Relaxed structures: Pd2GaSb

The outermost plane of Sb on both faces of a (100) film of Pd2GaSb was replaced by As, Pb or Bi. The film has 16 atoms in its cell. They relaxed, at the in-plane lattice that an earlier step gave it.

A (100) film of Pd2GaSb, about 7 Å thick (on the ordered crystal's own axes), relaxed in PBEsol:
16
Lattice="5.9262 0 0 0 6.2723 0 0 0 18.586" pbc="T T F"
Sb 0.419 3.646 6.236
Pd 1.465 1.266 6.685
Pd 4.346 1.944 6.655
Ga 3.339 5.923 6.74
Pd 4.482 4.285 8.243
Pd 1.608 4.968 8.285
Sb 5.611 0.498 8.384
Ga 2.641 2.56 8.421
Sb 0.316 3.634 10.202
Ga 3.285 5.696 10.165
Pd 1.445 1.149 10.343
Pd 4.318 1.832 10.301
Ga 2.587 2.786 11.846
Pd 4.461 4.402 11.901
Pd 1.581 5.08 11.931
Sb 5.507 0.51 12.35

A (100) film of Pd2GaSb, about 7 Å thick (on the ordered crystal's own axes), with As for the outermost Sb, relaxed in PBEsol:
16
Lattice="5.9262 0 0 0 6.2723 0 0 0 19.1138" pbc="T T F"
As 0 3.651 6.49
Pd 1.54 1.848 6.988
Pd 4.386 1.848 6.988
Ga 2.963 6.068 7.164
Pd 1.503 4.42 8.344
Pd 4.423 4.42 8.344
Sb 0 0.433 8.559
Ga 2.963 2.4 8.943
Ga 2.963 5.536 10.171
Sb 0 3.569 10.555
Pd 1.503 1.284 10.769
Pd 4.423 1.284 10.769
Ga 2.963 2.932 11.949
Pd 1.54 4.984 12.126
Pd 4.386 4.984 12.126
As 0 0.515 12.624

A (100) film of Pd2GaSb, about 7 Å thick (on the ordered crystal's own axes), with Pb for the outermost Sb, relaxed in PBEsol:
16
Lattice="5.9262 0 0 0 6.2723 0 0 0 19.1138" pbc="T T F"
Pb 0.468 3.739 6.399
Pd 1.434 1.208 6.93
Pd 4.316 1.926 6.913
Ga 3.321 5.899 6.988
Sb 5.589 0.465 8.631
Ga 2.595 2.57 8.622
Pd 4.448 4.278 8.579
Pd 1.646 5.003 8.648
Pd 1.478 1.141 10.535
Pd 4.28 1.867 10.466
Sb 0.337 3.601 10.483
Ga 3.331 5.707 10.492
Ga 2.605 2.763 12.126
Pd 4.492 4.344 12.184
Pd 1.61 5.063 12.201
Pb 5.459 0.603 12.715

A (100) film of Pd2GaSb, about 7 Å thick (on the ordered crystal's own axes), with Bi for the outermost Sb, relaxed in PBEsol:
16
Lattice="5.9262 0 0 0 6.2723 0 0 0 19.1138" pbc="T T F"
Bi 0.457 3.71 6.387
Pd 1.472 1.223 6.939
Pd 4.331 1.931 6.925
Ga 3.349 5.893 6.997
Pd 4.482 4.28 8.528
Sb 5.609 0.488 8.638
Pd 1.626 4.991 8.607
Ga 2.612 2.573 8.661
Pd 4.301 1.855 10.507
Sb 0.317 3.624 10.476
Ga 3.314 5.709 10.453
Pd 1.444 1.143 10.586
Ga 2.577 2.757 12.117
Pd 4.454 4.359 12.175
Pd 1.595 5.067 12.188
Bi 5.469 0.574 12.726
